Trigonal RuNb3C2N2 from first principles

This crystal was derived from TaNb3C2N2 (P3m1; itself made from NbN by substitution) by replacing Ta by Ru.

The geometry is from r2SCAN (our DFT code, 500 eV cutoff) under symmetry constraints. Single-point runs followed with the hybrid HSE12+SOC (our DFT code). Values from the hybrid HSE06 (our DFT code) and PBEsol (our DFT code) follow a separate relaxation.

Computing times, on virtual CPUs of a shared AMD EPYC server
Method | k-points | One run
r2SCAN (our DFT code) | 15×15×4 | 69 s on 1 CPU
r2SCAN (VASP) | 15×15×4 | not given
PBEsol (our DFT code) | 15×15×4 | 43 s on 1 CPU
r2SCAN+rVV10 (our DFT code) | 15×15×4 | 48 s on 1 CPU
HSE12+SOC (our DFT code) | 12×12×3 | 3.5 min on 16 CPUs
HSE06 (our DFT code) | 12×12×3 | 62 s on 4 CPUs
RPA@r2SCAN (VASP) | n/a | not given
One run is the wall time to compute the 8-atom cell from scratch, at fixed geometry with those k-points, plus any analysis of its bands, orbitals and charges, which differs between methods. The RPA's time for a cell covers about twenty starts of its program, on the primitive cell and several k-meshes, which count as one run.

A machine-learned potential finds that this structure, once disturbed, distorts and gains at least 47 meV per atom. The formation energy's elemental references include diamond-cubic C. HSE06 tends to make a metal's bands too wide and its moments too large, so a GGA is often nearer to measurement. HSE12+SOC tends to make a metal's bands too wide and its moments too large, so a GGA is often nearer to measurement. HSE12 is a refit of the screened hybrid HSE06, with more exact exchange. The density of states is a broadened average over interpolated bands, and can be 20% or more from the value at the Fermi level itself.

The crystal is trigonal (P3m1). Its primitive cell in extended XYZ format, in Å:
8
Lattice="2.9791 0 0 -1.4895 2.5799 0 0 0 11.3871" pbc="T T T"
C 1.49 0.86 2.828
C 1.49 0.86 5.878
N 1.49 0.86 11.314
N 1.49 0.86 8.652
Nb 0 0 1.399
Nb 0 0 4.25
Nb 0 0 9.883
Ru 0 0 7.039

At 0 K, the machine-learned potential MACE-MPA-0 finds it unstable, with imaginary vibration at the zone centre (down to 45i cm⁻¹). The RPA's numerical error is about 5 meV per atom in a crystal with a clear gap and 15 in one without, or at times three times that, so it doesn't resolve smaller differences. In RPA@r2SCAN (VASP), at the r2SCAN geometry, this crystal's formation energy from the elements is −0.389 eV/atom.

Formation energy (eV/atom): r2SCAN gives −0.477, HSE06 gives −0.413, PBEsol gives −0.470
Volume per atom (Å³): r2SCAN gives 10.94, HSE06 gives 10.71, PBEsol gives 10.70
Density of states at E_F (states/eV per atom): r2SCAN gives 0.43, HSE06 gives 0.31, PBEsol gives 0.44, HSE12+SOC gives 0.29

It has no band gap in r2SCAN, and the states at the Fermi level are mainly Nb d and Ru d. It has none in HSE12+SOC or HSE06 either. GAM in the program VASP disagrees on the formation energy, giving 0.173 eV/atom.